Relaxed structures: SrMo2Si2C

One point defect at a time was put into SrMo2Si2C: Si vacancy; Mo interstitial; H interstitial. The perfect cell has 24 atoms. Its lattice was held, and the atoms relaxed.

SrMo2Si2C (P4/mmm), relaxed in r2SCAN+rVV10:
{"group": "P4/mmm", "cell": {"a": 4.205, "c": 5.576}, "sites": [["C", "1b", 0, 0, 0.5], ["Mo", "2e", 0, 0.5, 0.5], ["Si", "2h", 0.5, 0.5, 0.2247], ["Sr", "1a", 0, 0, 0]]}

A neutral Si vacancy in SrMo2Si2C (P4/mmm), 24-atom cell, relaxed in r2SCAN:
{"group": "I4mm", "cell": {"a": 8.425, "c": 11.188}, "sites": [["C", "8c", 0.2448, 0.2448, 0.0106], ["Mo", "8d", 0, 0.2495, 0.5011], ["Mo", "8d", 0, 0.2551, 0.9897], ["Si", "2a", 0, 0, 0.373], ["Si", "2a", 0, 0, 0.6373], ["Si", "2a", 0, 0, 0.8598], ["Si", "4b", 0, 0.5, 0.1341], ["Si", "4b", 0, 0.5, 0.3615], ["Sr", "8c", 0.2457, 0.2457, 0.2489]]}

A neutral Si vacancy in SrMo2Si2C (P4/mmm), 24-atom cell, relaxed in PBEsol:
{"group": "I4mm", "cell": {"a": 8.367, "c": 11.089}, "sites": [["C", "8c", 0.2456, 0.2456, 0.0103], ["Mo", "8d", 0, 0.2495, 0.5006], ["Mo", "8d", 0, 0.2545, 0.9908], ["Si", "2a", 0, 0, 0.3693], ["Si", "2a", 0, 0, 0.6383], ["Si", "2a", 0, 0, 0.8602], ["Si", "4b", 0, 0.5, 0.1348], ["Si", "4b", 0, 0.5, 0.3607], ["Sr", "8c", 0.2467, 0.2467, 0.2491]]}

A neutral Mo interstitial in SrMo2Si2C (P4/mmm), 24-atom cell, relaxed in r2SCAN:
25
Lattice="4.2124 -4.2124 -5.5942 4.2124 -4.2124 5.5942 -4.2124 -4.2124 -5.5942" pbc="T T T"
Mo 1.963 -8.487 -8.542
Si 1.944 -6.516 -6.913
Sr 4.128 -8.589 -5.653
Sr -0.084 -4.266 -5.647
Sr 4.128 -11.792 -5.469
Si 2.026 -6.439 -4.406
Mo 4.128 -6.376 -3.008
Mo -0.084 -6.39 -2.893
Mo 2.081 -4.275 -2.948
C 4.128 -4.239 -2.897
Mo 4.128 -10.497 -2.793
C 4.128 -8.458 -2.834
C -0.084 -4.365 -2.803
Mo -0.084 -2.386 -2.848
Mo 1.999 -8.461 -2.696
Mo 6.257 -8.461 -2.696
Si 2.125 -6.275 -1.37
Si 6.132 -6.275 -1.37
Si 2.1 -2.303 -1.319
Mo -0.084 -1.43 -0.662
Sr 4.128 -4.269 -0.033
Si 2.018 -2.227 1.189
Si 2.142 -6.248 1.281
Si 6.114 -6.248 1.281
C 4.128 -4.27 3.256

A neutral Mo interstitial in SrMo2Si2C (P4/mmm), 24-atom cell, relaxed in PBEsol:
25
Lattice="4.1835 -4.1835 -5.5445 4.1835 -4.1835 5.5445 -4.1835 -4.1835 -5.5445" pbc="T T T"
Si 1.927 -6.485 -6.852
Sr 4.1 -8.528 -5.605
Sr -0.084 -4.237 -5.597
Sr 4.1 -11.687 -5.431
Si 2.006 -6.412 -4.373
Mo 4.1 -6.328 -2.987
Mo -0.084 -6.356 -2.872
Mo -2.22 -4.245 -2.945
Mo 2.053 -4.245 -2.945
C 4.1 -4.211 -2.862
Mo 4.1 -10.438 -2.781
C 4.1 -8.398 -2.79
C -0.084 -4.332 -2.778
Mo -0.084 -2.344 -2.813
Mo 1.987 -8.408 -2.662
Mo 6.212 -8.408 -2.662
Si 2.109 -6.224 -1.354
Si 6.091 -6.224 -1.354
Si 2.089 -2.301 -1.308
Mo -0.084 -1.418 -0.601
Sr 4.1 -4.24 -0.044
Si 2.01 -2.229 1.171
Si 2.13 -6.191 1.254
Si 6.069 -6.191 1.254
C 4.1 -4.251 3.247

A neutral H interstitial in SrMo2Si2C (P4/mmm), 24-atom cell, relaxed in r2SCAN:
25
Lattice="4.2124 -4.2124 -5.5942 4.2124 -4.2124 5.5942 -4.2124 -4.2124 -5.5942" pbc="T T T"
Sr 0.002 -8.425 -11.172
Mo -0.001 -6.311 -8.381
Mo 2.106 -8.425 -8.296
Si -2.106 -6.308 -6.856
Si 2.106 -6.27 -6.853
H 2.106 -8.425 -6.568
Sr -0.002 -4.212 -5.578
Si -2.106 -6.302 -4.324
Si 2.106 -6.316 -4.319
Mo 2.106 -8.425 -2.803
C 4.212 -8.425 -2.785
Mo 0.001 -6.326 -2.787
Mo 4.211 -6.326 -2.787
C 0.002 -4.212 -2.751
Mo 2.106 -4.212 -2.788
C 4.21 -4.212 -2.751
Mo 0.001 -2.099 -2.787
Si 6.319 -6.367 -1.259
Si 2.106 -6.329 -1.262
Sr 0.043 -4.212 0.021
Sr 4.17 -4.212 0.021
Si 2.106 -6.335 1.27
Si 6.319 -6.321 1.275
Mo 2.106 -4.212 2.786
C 4.213 -4.212 2.809

A neutral H interstitial in SrMo2Si2C (P4/mmm), 24-atom cell, relaxed in PBEsol:
25
Lattice="4.1835 -4.1835 -5.5445 4.1835 -4.1835 5.5445 -4.1835 -4.1835 -5.5445" pbc="T T T"
Sr 0.001 -8.367 -11.073
Mo 0 -6.268 -8.308
Mo 2.092 -8.367 -8.227
Si -2.092 -6.265 -6.792
Si 2.092 -6.228 -6.786
H 2.092 -8.367 -6.481
Sr -0.002 -4.183 -5.529
Si -2.092 -6.257 -4.293
Si 2.092 -6.273 -4.289
Mo 2.092 -8.367 -2.78
C 4.183 -8.367 -2.758
Mo 0 -6.282 -2.764
Mo 4.183 -6.282 -2.764
Mo 2.092 -4.183 -2.765
Mo 0 -2.085 -2.764
C 0.002 -4.183 -2.726
C 4.181 -4.183 -2.726
Si 2.092 -6.286 -1.247
Si 6.275 -6.323 -1.241
Sr 0.045 -4.183 0.019
Sr 4.138 -4.183 0.019
Si 2.092 -6.293 1.252
Si 6.275 -6.277 1.256
Mo 2.092 -4.183 2.76
C 4.184 -4.183 2.786

A neutral H interstitial in SrMo2Si2C (P4/mmm), 24-atom cell, relaxed in r2SCAN+rVV10:
25
Lattice="4.2049 -4.2049 -5.5759 4.2049 -4.2049 5.5759 -4.2049 -4.2049 -5.5759" pbc="T T T"
Sr 0.002 -8.41 -11.135
Mo -0.001 -6.3 -8.353
Mo 2.102 -8.41 -8.27
Si -2.102 -6.297 -6.83
Si 2.102 -6.259 -6.826
H 2.102 -8.41 -6.54
Sr -0.002 -4.205 -5.56
Si -2.102 -6.29 -4.314
Si 2.102 -6.305 -4.309
Mo 2.102 -8.41 -2.794
C 4.204 -8.41 -2.776
Mo 0.001 -6.315 -2.778
Mo 4.204 -6.315 -2.778
Mo 2.102 -4.205 -2.779
Mo 0.001 -2.095 -2.778
C 0.002 -4.205 -2.743
C 4.203 -4.205 -2.743
Si 6.307 -6.356 -1.25
Si 2.102 -6.318 -1.254
Sr 0.043 -4.205 0.021
Sr 4.162 -4.205 0.021
Si 2.102 -6.324 1.262
Si 6.307 -6.31 1.267
Mo 2.102 -4.205 2.777
C 4.205 -4.205 2.8
